Monoclinic SrYCuSe3 from first principles

The starting structure is a calculated one from the Alexandria database (agm005023965).

The geometry is from HSE06 (VASP, 500 eV cutoff) under symmetry constraints. Values from r2SCAN (VASP), the machine-learned potential PET-OMat-S and PBEsol (Quantum ESPRESSO) follow a separate relaxation.

Computing times, on virtual CPUs of a shared Intel Xeon server
Method | k-points | One run
HSE06 (VASP) | 2×3×2 | not given
PBEsol (Quantum ESPRESSO) | 3×6×3 | 4.5 min on 8 CPUs
r2SCAN (VASP) | 3×6×3 | not given
PET-OMat-S | n/a | under 1 s on 1 CPU
One run is the wall time to compute the 12-atom cell from scratch, at fixed geometry with those k-points, plus any analysis of its bands, orbitals and charges, which differs between methods. Semilocal runs correct the energies, forces and stresses of HSE06 (VASP) for a coarse k-mesh, and a single run's time leaves them out.

The HSE06 k-mesh is coarse, which can put its gap about 0.1 eV off.

{"space_group": "P21/m (No. 11)", "abc_angstrom": [8.537, 4.082, 9.032], "angles": [90, 103.83, 90], "sites": [["Cu", "2e", 0.0811, 0.75, 0.5839], ["Se", "2e", 0.8967, 0.25, 0.1355], ["Se", "2e", 0.4374, 0.25, 0.1633], ["Se", "2e", 0.222, 0.25, 0.5141], ["Sr", "2e", 0.1878, 0.75, 0.2407], ["Y", "2e", 0.3264, 0.25, 0.8334]]}

At 0 K, PBEsol in the program VASP finds no imaginary vibration at the zone centre.

Property | HSE06 | r2SCAN | PET-OMat-S | PBEsol
Band gap (eV) | 1.61 | 0.90 | n/a | 0.54
Formation energy (eV/atom) | −1.781 | −1.795 | −1.550 | −1.561
Volume per atom (Å³) | 25.47 | 25.49 | 25.70 | 24.40
Bulk modulus (GPa) | n/a | n/a | 47 | n/a
Harmonic-mean electron mass (m_e) | n/a | 0.504 | n/a | 0.451
Highest TO phonon at Γ (cm⁻¹) | n/a | n/a | 200 | n/a

In HSE06 the valence edge is mainly Se p and Cu d; the conduction edge is mainly Y d.